Cubic TaNb3C4 from first principles

TaNb3C4 was modelled from TaC (Fm-3m) by replacing 75% of the Ta by Nb in an ordered pattern.

How was it computed?
Structure relaxed by PBE in a DFT program. Relaxed separately: the machine-learned potential PET-OMat-S and r2SCAN.

Computing times, on virtual CPUs of a shared Intel Xeon (Granite Rapids) server
Method | k-points | One run
PBE | 9×9×9 | 19 s on 1 CPU
r2SCAN | 9×9×9 | 14 s on 1 CPU
PET-OMat-S | n/a | under 1 s on 1 CPU
One run is the wall time to compute the 8-atom cell from scratch, at fixed geometry with those k-points, plus any analysis of its bands, orbitals and charges, which differs between methods.

The density of states is a broadened average over interpolated bands, and can be 20% or more from the value at the Fermi level itself. PBE: This metal's shear constants change too much with the k-mesh or smearing to give. The formation energy's elemental references include diamond-cubic C.

What does the calculation predict?
Method | Formation energy (eV/atom) | Volume per atom (Å³) | Bulk modulus (GPa) | Density of states within 0.4 eV of E_F (states/eV per atom)
PBE | −0.620 | 11.26 | 307 | 0.36
PET-OMat-S | −0.552 | 11.38 | 291 | n/a
r2SCAN | −0.700 | 11.22 | 319 | 0.34

It has no band gap in PBE, and the states at the Fermi level are mainly Nb d and C p.

What has been measured?
The measured lattice constant a is 4.464 Å (Demirskyi et al., 2022; on samples of about this composition whose sites are disordered), while PBE gives 4.483 Å for the parent's cell size.

What is known of its stability?
At 0 K, PBE finds no imaginary vibration at the zone centre.

Where are the atoms?
Cubic, Pm-3m (No. 221), with a = 4.483 Å
C 3c (0, 1/2, 1/2), 1a (0, 0, 0)
Nb 3d (0, 0, 1/2)
Ta 1b (1/2, 1/2, 1/2)